Relaxed structures: Zr3CN

Films of Zr3CN with (0001) faces were cut to different thicknesses. Each has the bulk's composition, and bare surfaces. The in-plane lattice was held at the bulk's, and all atoms relaxed.

The (0001) surface of Zr3CN (R-3), 5.3 Å film, relaxed in PBEsol (Quantum ESPRESSO):
10
Lattice="5.6515 0 0 -2.8258 4.8944 0 0 0 18.0622" pbc="T T F"
C 0 3.263 7.146
Zr 3.822 0.097 7.742
Zr 0.999 1.536 7.742
Zr 3.656 3.262 7.742
N 0 0 9.028
N 2.826 1.631 9.034
Zr 1.827 0.096 10.32
Zr 4.655 1.534 10.32
Zr 1.995 3.264 10.32
C 0 3.263 10.916

The (0001) surface of Zr3CN (R-3), 10.5 Å film, relaxed in PBEsol (Quantum ESPRESSO):
20
Lattice="5.6515 0 0 -2.8258 4.8944 0 0 0 23.331" pbc="T T F"
C 0 3.263 7.112
Zr 3.796 0.09 7.787
Zr 1.006 1.562 7.787
Zr 3.676 3.242 7.787
N 0 0 8.964
N 2.826 1.631 9.079
Zr 1.824 0.015 10.348
Zr 4.726 1.572 10.348
Zr 1.927 3.307 10.348
C 0 3.263 11.557
C 0 0 11.774
Zr 0.925 1.691 12.983
Zr -1.824 3.248 12.983
Zr 0.899 4.85 12.983
N 2.826 1.631 14.252
N 0 3.263 14.367
Zr 1.976 0.021 15.544
Zr 4.646 1.701 15.544
Zr 1.856 3.173 15.544
C 0 0 16.219

The (0001) surface of Zr3CN (R-3), 15.8 Å film, relaxed in PBEsol (Quantum ESPRESSO):
30
Lattice="5.6515 0 0 -2.8258 4.8944 0 0 0 28.5998" pbc="T T F"
C 0 3.263 7.186
Zr 3.812 0.097 7.794
Zr 1.004 1.545 7.794
Zr 3.661 3.253 7.794
N 0 0 8.983
N 2.826 1.631 9.064
Zr 1.824 0.016 10.355
Zr 4.725 1.571 10.355
Zr 1.928 3.306 10.355
C 0 3.263 11.552
C 0 0 11.769
Zr 0.928 1.686 12.988
Zr -1.829 3.247 12.988
Zr 0.901 4.855 12.988
N 2.826 1.631 14.221
N 0 3.263 14.379
Zr 1.924 0.039 15.612
Zr 4.655 1.647 15.612
Zr 1.898 3.208 15.612
C 0 0 16.831
C 2.826 1.631 17.048
Zr 0.898 1.588 18.245
Zr -1.899 3.323 18.245
Zr 1.002 4.878 18.245
N 0 3.263 19.536
N 0 0 19.617
Zr -0.836 1.642 20.806
Zr 1.822 3.35 20.806
Zr -0.986 4.797 20.806
C 2.826 1.631 21.414

The (0001) surface of Zr3CN (R-3), 21.1 Å film, relaxed in PBEsol (Quantum ESPRESSO):
40
Lattice="5.6515 0 0 -2.8258 4.8944 0 0 0 33.8686" pbc="T T F"
C 0 3.263 7.158
Zr 3.809 0.091 7.796
Zr 1.001 1.55 7.796
Zr 3.668 3.253 7.796
N 0 0 8.984
N 2.826 1.631 9.064
Zr 1.825 0.016 10.356
Zr 4.725 1.572 10.356
Zr 1.927 3.306 10.356
C 0 3.263 11.557
C 0 0 11.769
Zr 0.929 1.686 12.989
Zr -1.83 3.247 12.989
Zr 0.901 4.856 12.989
N 2.826 1.631 14.221
N 0 3.263 14.379
Zr 1.925 0.038 15.618
Zr 4.656 1.648 15.618
Zr 1.896 3.208 15.618
C 0 0 16.827
C 2.826 1.631 17.042
Zr 0.9 1.593 18.251
Zr -1.896 3.318 18.251
Zr 0.996 4.878 18.251
N 0 3.263 19.49
N 0 0 19.647
Zr -0.901 1.67 20.88
Zr 1.83 3.279 20.88
Zr -0.929 4.84 20.88
C 2.826 1.631 22.1
C 0 3.263 22.312
Zr 3.752 0.059 23.513
Zr 1.001 1.615 23.513
Zr 3.724 3.22 23.513
N 0 0 24.805
N 2.826 1.631 24.885
Zr 1.825 0.081 26.072
Zr 4.669 1.54 26.072
Zr 1.983 3.273 26.072
C 0 3.263 26.71
